Computed properties of LaAgO3 (Ama2)

This crystal was built from LaCuO3 (Ama2) by replacing Cu by Ag.

We optimised the atoms and lattice with plane-wave HSE06 in our DFT code, keeping the symmetry. For comparison we relaxed it with r2SCAN (our DFT code), the machine-learned potential SevenNet-l3i5 and the hybrid revPBE0 (our DFT code).

Computing times, on virtual CPUs of a shared AMD EPYC server
Method | k-points | One run
HSE06 (our DFT code) | 5×7×7 | 61 s on 6 CPUs
r2SCAN (our DFT code) | 5×7×7 | 76 s on 1 CPU
revPBE0 (our DFT code) | 3×4×4 | 93 s on 1 CPU
SevenNet-l3i5 | n/a | under 1 s on 1 CPU
One run is the wall time to compute the 10-atom cell from scratch, at fixed geometry with those k-points, plus any analysis of its bands, orbitals and charges, which differs between methods. Semilocal runs correct the energies, forces and stresses of revPBE0 (our DFT code) for a coarse k-mesh, and a single run's time leaves them out.

revPBE0 is a global hybrid on revPBE. revPBE0 typically makes a semiconductor's gap 0.6 eV too wide.

The crystal is orthorhombic (Ama2). Its primitive cell in POSCAR format:
LaAgO3
1.0
5.6678 0 0
0 6.5584 2.0108
0 -6.5584 2.0108
O Ag La
6 2 2
Direct
0 0.8911 0.8911
0.5 0.8911 0.8911
0.0078 0.3108 0.6532
0.9922 0.6532 0.3108
0.4922 0.3108 0.6532
0.5078 0.6532 0.3108
0.25 0.5737 0.7305
0.75 0.7305 0.5737
0.25 0.1576 0.8209
0.75 0.8209 0.1576

La has 8 O at 2.46 to 2.65 Å; Ag has 4 O at 1.96 to 2.00 Å.

Property | Method and value
Band gap (eV) | HSE06 gives 2.84, r2SCAN gives 1.57, revPBE0 gives 3.57
Formation energy (eV/atom) | HSE06 gives −1.770, r2SCAN gives −1.993, SevenNet-l3i5 gives −1.785
Volume per atom (Å³) | HSE06 gives 14.95, r2SCAN gives 15.01, SevenNet-l3i5 gives 15.48, revPBE0 gives 15.20
Bulk modulus (GPa) | SevenNet-l3i5 gives 88, revPBE0 gives 107
Harmonic-mean hole mass (m_e) | r2SCAN gives 2.23
Shear modulus (GPa) | SevenNet-l3i5 gives 35, revPBE0 gives 50
Debye temperature from elasticity (K) | SevenNet-l3i5 gives 316, revPBE0 gives 373

In HSE06 the gap is direct. HLE16 in the program VASP disagrees on the harmonic-mean hole mass, giving 3.32 m_e.

At 0 K, HSE06 finds no imaginary vibration at the zone centre.